Relaxed structures: Sn4SiGe3

One point defect at a time was put into Sn4SiGe3: Ge vacancy (next to 1 Si and 3 Sn); Si-on-Ge antisite (next to 1 Si and 3 Sn); Sn vacancy (site 8 of 8). The perfect cell has 32 atoms. Its lattice was held, and the atoms relaxed.

Sn4SiGe3 (Pm), relaxed in r2SCAN:
{"group": "Pm", "cell": {"a": 7.469, "b": 4.28, "c": 14.212, "beta": 90.03}, "sites": [["Ge", "1a", 0.6781, 0, 0.156], ["Ge", "1a", 0.6874, 0, 0.3308], ["Ge", "1a", 0.9987, 0, 0.9306], ["Ge", "1b", 0.1495, 0.5, 0.3317], ["Ge", "1b", 0.1576, 0.5, 0.1542], ["Ge", "1b", 0.5012, 0.5, 0.1117], ["Si", "1a", 0.9989, 0, 0.3845], ["Si", "1a", 0.9991, 0, 0.1009], ["Sn", "1a", 0.3157, 0, 0.8555], ["Sn", "1a", 0.3227, 0, 0.6585], ["Sn", "1a", 0.9971, 0, 0.568], ["Sn", "1b", 0.5002, 0.5, 0.927], ["Sn", "1b", 0.5017, 0.5, 0.3873], ["Sn", "1b", 0.5028, 0.5, 0.585], ["Sn", "1b", 0.8422, 0.5, 0.659], ["Sn", "1b", 0.847, 0.5, 0.8592]]}

Sn4SiGe3 (Pm), relaxed in PBEsol:
{"group": "Pm", "cell": {"a": 7.45, "b": 4.255, "c": 14.174, "beta": 90.01}, "sites": [["Ge", "1a", 0.6787, 0, 0.1555], ["Ge", "1a", 0.6886, 0, 0.3305], ["Ge", "1a", 0.999, 0, 0.9313], ["Ge", "1b", 0.1498, 0.5, 0.3322], ["Ge", "1b", 0.1573, 0.5, 0.1543], ["Ge", "1b", 0.5008, 0.5, 0.1129], ["Si", "1a", 0, 0, 0.3837], ["Si", "1a", 0.9994, 0, 0.1016], ["Sn", "1a", 0.3152, 0, 0.8551], ["Sn", "1a", 0.3207, 0, 0.6583], ["Sn", "1a", 0.9962, 0, 0.5668], ["Sn", "1b", 0.5005, 0.5, 0.9279], ["Sn", "1b", 0.5015, 0.5, 0.3866], ["Sn", "1b", 0.5035, 0.5, 0.5843], ["Sn", "1b", 0.8421, 0.5, 0.6596], ["Sn", "1b", 0.8469, 0.5, 0.8594]]}

A neutral Si-on-Ge antisite (next to 1 Si and 3 Sn) in Sn4SiGe3 (Pm), 32-atom cell, relaxed in r2SCAN:
32
Lattice="0 -8.5593 0 7.4688 -4.2797 0.0018 0.0034 4.2797 14.2117" pbc="T T T"
Si 0.007 -4.28 1.395
Si 0.005 0 1.432
Ge 3.726 -6.419 1.586
Ge 3.726 -2.14 1.586
Ge 6.292 -10.696 2.183
Ge 2.407 -8.559 2.219
Ge 6.292 -6.423 2.183
Ge 2.403 -4.28 2.209
Ge 6.353 -10.696 4.71
Ge 6.353 -6.423 4.71
Ge 2.332 -4.28 4.696
Ge 2.337 0 4.705
Sn 3.723 -6.417 5.505
Si 0.008 -4.28 5.468
Sn 3.723 -2.143 5.505
Si 0.006 0 5.458
Sn 0.026 -4.28 8.08
Sn 0.019 0 8.066
Sn 3.717 -6.414 8.32
Sn 3.717 -2.145 8.32
Sn 5.059 -8.559 9.361
Sn 5.066 -4.28 9.377
Sn 1.18 -2.133 9.373
Sn 1.18 2.133 9.373
Sn 5.141 -4.28 12.183
Sn 1.134 -2.117 12.224
Sn 5.114 0 12.163
Sn 1.134 2.117 12.224
Sn 3.734 -6.418 13.173
Ge 0.016 -4.28 13.224
Sn 3.734 -2.141 13.173
Si 0.015 0 13.226

A neutral Si-on-Ge antisite (next to 1 Si and 3 Sn) in Sn4SiGe3 (Pm), 32-atom cell, relaxed in PBEsol:
32
Lattice="0 -8.5094 0 7.4502 -4.2547 0.0009 0.0017 4.2547 14.1741" pbc="T T T"
Si 0.005 -4.255 1.399
Si 0.003 0 1.439
Ge 3.719 -6.381 1.598
Ge 3.719 -2.128 1.598
Ge 6.28 -10.633 2.177
Ge 2.394 -8.509 2.204
Ge 6.28 -6.386 2.177
Ge 2.389 -4.255 2.193
Ge 6.335 -10.633 4.703
Ge 6.335 -6.386 4.703
Ge 2.316 -4.255 4.677
Ge 2.322 0 4.687
Si 0.001 -4.255 5.446
Si 7.449 -4.255 5.432
Sn 3.713 -6.378 5.48
Sn 3.713 -2.131 5.48
Sn 0.035 -4.255 8.044
Sn 0.028 0 8.027
Sn 3.699 -6.375 8.288
Sn 3.699 -2.135 8.288
Sn 5.06 -8.509 9.328
Sn 5.071 -4.255 9.349
Sn 1.175 -2.119 9.36
Sn 1.175 2.119 9.36
Sn 5.133 -4.255 12.143
Sn 5.103 0 12.119
Sn 1.131 -2.104 12.199
Sn 1.131 2.104 12.199
Sn 3.724 -6.381 13.149
Sn 3.724 -2.128 13.149
Ge 0.009 -4.255 13.199
Si 0.011 0 13.2
